Relaxed structures: Hf3CN2

Films of Hf3CN2 with (001) faces were cut to different thicknesses. Each has the bulk's composition, and bare surfaces. The in-plane lattice was held at the bulk's, and all atoms relaxed.

The (001) surface of Hf3CN2 (I4/mmm), 6.9 Å film, relaxed in PBE (VASP):
6
Lattice="3.2265 0 0 0 3.2265 0 0 0 17.6654" pbc="T T F"
N 1.613 1.613 6.474
Hf 0 0 6.656
C 0 0 8.833
Hf 1.613 1.613 8.833
Hf 0 0 11.009
N 1.613 1.613 11.192

The (001) surface of Hf3CN2 (I4/mmm), 13.8 Å film, relaxed in PBE (VASP):
12
Lattice="3.2265 0 0 0 3.2265 0 0 0 24.5604" pbc="T T F"
N 1.613 1.613 6.498
Hf 0 0 6.66
C 0 0 8.823
Hf 1.613 1.613 8.866
Hf 0 0 11.095
N 1.613 1.613 11.175
N 0 0 13.386
Hf 1.613 1.613 13.466
Hf 0 0 15.695
C 1.613 1.613 15.737
Hf 1.613 1.613 17.9
N 0 0 18.063

The (001) surface of Hf3CN2 (I4/mmm), 20.7 Å film, relaxed in PBE (VASP):
18
Lattice="3.2265 0 0 0 3.2265 0 0 0 31.4554" pbc="T T F"
N 1.613 1.613 6.51
Hf 0 0 6.668
C 0 0 8.825
Hf 1.613 1.613 8.88
Hf 0 0 11.103
N 1.613 1.613 11.182
N 0 0 13.406
Hf 1.613 1.613 13.468
Hf 0 0 15.728
C 1.613 1.613 15.728
N 0 0 18.05
Hf 1.613 1.613 17.988
N 1.613 1.613 20.274
Hf 0 0 20.352
C 0 0 22.63
Hf 1.613 1.613 22.576
Hf 0 0 24.787
N 1.613 1.613 24.945
